Computed properties of Sc2Zr2Al3 (P6/mmm)

This crystal was modelled from Sc2Ta2Al3 (P6/mmm; itself made from Hf4Al3 by substitution) by replacing Ta by Zr.

Method
VASP relaxed the cell in PBEsol, with PBE PAW potentials (Al, Sc_sv, Zr_sv), a 450 eV cutoff, Gaussian smearing of 0.1 eV. A copy was also relaxed with the machine-learned potential PET-MAD-S 1.6.

Computing times, on virtual CPUs of a shared server
Method | k-points | One run
PBEsol (VASP) | 8×8×7 | 98 s on 1 CPU
PET-MAD-S 1.6 | n/a | under 1 s on 1 CPU
One run is the wall time to compute the 7-atom cell from scratch, at fixed geometry with those k-points, plus any analysis of its bands, orbitals and charges, which differs between methods.

The density of states is a broadened average over interpolated bands, and can be 20% or more from the value at the Fermi level itself.

Structure
The crystal is hexagonal (P6/mmm). Its primitive cell in extended XYZ format, in Å:
7
Lattice="5.4374 0 0 -2.7187 4.7089 0 0 0 5.332" pbc="T T T"
Al -1.359 2.354 0
Al 1.359 2.354 0
Al 2.719 0 0
Sc 2.719 1.57 2.666
Sc 0 3.139 2.666
Zr 0 0 1.356
Zr 0 0 3.976

Properties
Formation energy (eV/atom): PBEsol gives −0.422, PET-MAD-S 1.6 gives −0.434
Volume per atom (Å³): PBEsol gives 19.50, PET-MAD-S 1.6 gives 20.10
Bulk modulus (GPa): PET-MAD-S 1.6 gives 74
Density of states at E_F (states/eV per atom): PBEsol gives 0.82

It has no band gap in PBEsol, and the states at the Fermi level are mainly Sc d and Zr d.

Stability
At 0 K, PET-MAD-S 1.6 finds no imaginary vibration in a supercell of 56 atoms.